Relaxed structures: CrRh5

In CrRh5, every Rh atom was replaced by Co, Ru or Ag. Each began in the structure of CrRh5, and the atoms and the lattice relaxed within its symmetry.

CrRh5 (Cmmm), spin-polarized, relaxed in PBEsol (GPAW):
{"group": "Cmmm", "cell": {"a": 3.759, "b": 11.253, "c": 3.772}, "sites": [["Cr", "2a", 0, 0, 0], ["Rh", "2c", 0, 0.5, 0.5], ["Rh", "4i", 0, 0.3389, 0], ["Rh", "4j", 0, 0.1642, 0.5]]}

CrCo5 (Cmmm), spin-polarized, relaxed in PBEsol (GPAW) (doubtful):
{"group": "Cmmm", "cell": {"a": 3.465, "b": 10.379, "c": 3.47}, "sites": [["Co", "2c", 0, 0.5, 0.5], ["Co", "4i", 0, 0.3342, 0], ["Co", "4j", 0, 0.1673, 0.5], ["Cr", "2a", 0, 0, 0]]}

CrCo5 (Cmmm), held on the lattice of CrRh5, spin-polarized, relaxed in PBEsol (GPAW):
{"group": "Cmmm", "cell": {"a": 3.759, "b": 11.253, "c": 3.772}, "sites": [["Co", "2c", 0, 0.5, 0.5], ["Co", "4i", 0, 0.3242, 0], ["Co", "4j", 0, 0.1729, 0.5], ["Cr", "2a", 0, 0, 0]]}
